Relaxed structures: YAlGe

In YAlGe, one Y atom in 10 was replaced by La or Hf. All runs used one cell of 30 atoms, in which the atoms and the lattice relaxed.

YAlGe (I4/mmm), relaxed in r2SCAN:
{"group": "I4/mmm", "cell": {"a": 4.117, "c": 14.368}, "sites": [["Al", "4c", 0, 0.5, 0], ["Ge", "4e", 0, 0, 0.3669], ["Y", "4e", 0, 0, 0.1612]]}

YAlGe (I4/mmm), relaxed in PBEsol:
{"group": "I4/mmm", "cell": {"a": 4.083, "c": 14.266}, "sites": [["Al", "4c", 0, 0.5, 0], ["Ge", "4e", 0, 0, 0.3661], ["Y", "4e", 0, 0, 0.1618]]}

La substituting for Y in YAlGe (I4/mmm), 1 in 10, relaxed in r2SCAN:
{"group": "I4", "cell": {"a": 9.252, "c": 14.447}, "sites": [["Al", "4b", 0, 0.5, 0.2001], ["Al", "8c", 0.099, 0.1993, 0.6992], ["Al", "8c", 0.1005, 0.2015, 0.2014], ["Ge", "2a", 0, 0, 0.5652], ["Ge", "2a", 0, 0, 0.8273], ["Ge", "8c", 0.1016, 0.6986, 0.3341], ["Ge", "8c", 0.1018, 0.6931, 0.068], ["La", "2a", 0, 0, 0.0382], ["Y", "2a", 0, 0, 0.3585], ["Y", "8c", 0.1003, 0.699, 0.8611], ["Y", "8c", 0.1022, 0.7012, 0.5388]]}

La substituting for Y in YAlGe (I4/mmm), 1 in 10, relaxed in PBEsol:
{"group": "I4", "cell": {"a": 9.176, "c": 14.336}, "sites": [["Al", "4b", 0, 0.5, 0.2003], ["Al", "8c", 0.099, 0.1996, 0.6993], ["Al", "8c", 0.1005, 0.2013, 0.2012], ["Ge", "2a", 0, 0, 0.5645], ["Ge", "2a", 0, 0, 0.8283], ["Ge", "8c", 0.1014, 0.6988, 0.3348], ["Ge", "8c", 0.1015, 0.6934, 0.0672], ["La", "2a", 0, 0, 0.0376], ["Y", "2a", 0, 0, 0.3592], ["Y", "8c", 0.1003, 0.6991, 0.8617], ["Y", "8c", 0.1022, 0.7013, 0.5383]]}

Hf substituting for Y in YAlGe (I4/mmm), 1 in 10, relaxed in r2SCAN:
{"group": "I4", "cell": {"a": 9.167, "c": 14.267}, "sites": [["Al", "4b", 0, 0.5, 0.1998], ["Al", "8c", 0.0996, 0.198, 0.1977], ["Al", "8c", 0.1013, 0.2014, 0.7008], ["Ge", "2a", 0, 0, 0.5693], ["Ge", "2a", 0, 0, 0.8433], ["Ge", "8c", 0.0982, 0.7008, 0.3317], ["Ge", "8c", 0.0986, 0.7059, 0.0644], ["Hf", "2a", 0, 0, 0.0468], ["Y", "2a", 0, 0, 0.3629], ["Y", "8c", 0.0975, 0.6991, 0.5386], ["Y", "8c", 0.1001, 0.7014, 0.8612]]}

Hf substituting for Y in YAlGe (I4/mmm), 1 in 10, relaxed in PBEsol:
{"group": "I4", "cell": {"a": 9.094, "c": 14.171}, "sites": [["Al", "4b", 0, 0.5, 0.1997], ["Al", "8c", 0.0996, 0.1983, 0.198], ["Al", "8c", 0.1011, 0.2009, 0.7009], ["Ge", "2a", 0, 0, 0.5682], ["Ge", "2a", 0, 0, 0.8437], ["Ge", "8c", 0.0984, 0.7008, 0.3327], ["Ge", "8c", 0.0986, 0.7059, 0.0638], ["Hf", "2a", 0, 0, 0.0449], ["Y", "2a", 0, 0, 0.3635], ["Y", "8c", 0.0976, 0.699, 0.5381], ["Y", "8c", 0.1001, 0.7012, 0.8617]]}
